Relaxed structures: Pb6S5Se

In Pb6S5Se, every Pb atom was replaced by Zn, Ge or Cd. Each began in the structure of Pb6S5Se, and the atoms and the lattice relaxed within its symmetry.

Pb6S5Se (C2/m), relaxed in r2SCAN+SOC (our DFT code):
{"group": "C2/m", "cell": {"a": 7.342, "b": 12.725, "c": 7.344, "beta": 109.5}, "sites": [["Pb", "4i", 0.2458, 0.5, 0.2554], ["Pb", "8j", 0.246, 0.3302, 0.7481], ["S", "2d", 0, 0.5, 0.5], ["S", "4g", 0, 0.332, 0], ["S", "4h", 0, 0.164, 0.5], ["Se", "2a", 0, 0, 0]]}

Zn6S5Se (C2/m), unstable to distortion according to a learned potential, relaxed in LDA (CP2K):
{"group": "C2/m", "cell": {"a": 6.152, "b": 10.666, "c": 6.149, "beta": 109.59}, "sites": [["S", "2d", 0, 0.5, 0.5], ["S", "4g", 0, 0.3341, 0], ["S", "4h", 0, 0.1673, 0.5], ["Se", "2a", 0, 0, 0], ["Zn", "4i", 0.2395, 0.5, 0.2525], ["Zn", "8j", 0.2432, 0.328, 0.7463]]}

Ge6S5Se (C2/m), unstable to distortion according to a learned potential, relaxed in r2SCAN (our DFT code):
{"group": "C2/m", "cell": {"a": 6.645, "b": 11.608, "c": 6.675, "beta": 109.55}, "sites": [["Ge", "4i", 0.246, 0, 0.7268], ["Ge", "8j", 0.2477, 0.3302, 0.7564], ["S", "2d", 0, 0.5, 0.5], ["S", "4g", 0, 0.3252, 0], ["S", "4h", 0, 0.1589, 0.5], ["Se", "2a", 0, 0, 0]]}

Ge6S5Se (C2/m), unstable to distortion according to a learned potential, relaxed in PBEsol (our DFT code):
{"group": "C2/m", "cell": {"a": 6.583, "b": 11.408, "c": 6.584, "beta": 109.5}, "sites": [["Ge", "4i", 0.2455, 0.5, 0.2559], ["Ge", "8j", 0.2456, 0.3298, 0.7476], ["S", "2d", 0, 0.5, 0.5], ["S", "4g", 0, 0.3326, 0], ["S", "4h", 0, 0.164, 0.5], ["Se", "2a", 0, 0, 0]]}

Ge6S5Se (C2/m), unstable to distortion according to a learned potential, relaxed in r2SCAN+SOC (our DFT code):
{"group": "C2/m", "cell": {"a": 6.644, "b": 11.605, "c": 6.674, "beta": 109.55}, "sites": [["Ge", "4i", 0.2461, 0, 0.7271], ["Ge", "8j", 0.2477, 0.3301, 0.7562], ["S", "2d", 0, 0.5, 0.5], ["S", "4g", 0, 0.3254, 0], ["S", "4h", 0, 0.159, 0.5], ["Se", "2a", 0, 0, 0]]}

Ge6S5Se (C2/m), unstable to distortion according to a learned potential, relaxed in LDA (CP2K):
{"group": "C2/m", "cell": {"a": 6.528, "b": 11.311, "c": 6.528, "beta": 109.49}, "sites": [["Ge", "4i", 0.2458, 0.5, 0.2556], ["Ge", "8j", 0.2456, 0.33, 0.7476], ["S", "2d", 0, 0.5, 0.5], ["S", "4g", 0, 0.3327, 0], ["S", "4h", 0, 0.1643, 0.5], ["Se", "2a", 0, 0, 0]]}

Cd6S5Se (C2/m), relaxed in r2SCAN+SOC (our DFT code):
{"group": "C2/m", "cell": {"a": 6.727, "b": 11.653, "c": 6.725, "beta": 109.47}, "sites": [["Cd", "4i", 0.2431, 0.5, 0.2531], ["Cd", "8j", 0.2451, 0.3295, 0.7473], ["S", "2d", 0, 0.5, 0.5], ["S", "4g", 0, 0.3338, 0], ["S", "4h", 0, 0.1669, 0.5], ["Se", "2a", 0, 0, 0]]}

Cd6S5Se (C2/m), relaxed in LDA (CP2K):
{"group": "C2/m", "cell": {"a": 6.639, "b": 11.497, "c": 6.637, "beta": 109.51}, "sites": [["Cd", "4i", 0.2434, 0.5, 0.2529], ["Cd", "8j", 0.2453, 0.3296, 0.7474], ["S", "2d", 0, 0.5, 0.5], ["S", "4g", 0, 0.3338, 0], ["S", "4h", 0, 0.1665, 0.5], ["Se", "2a", 0, 0, 0]]}
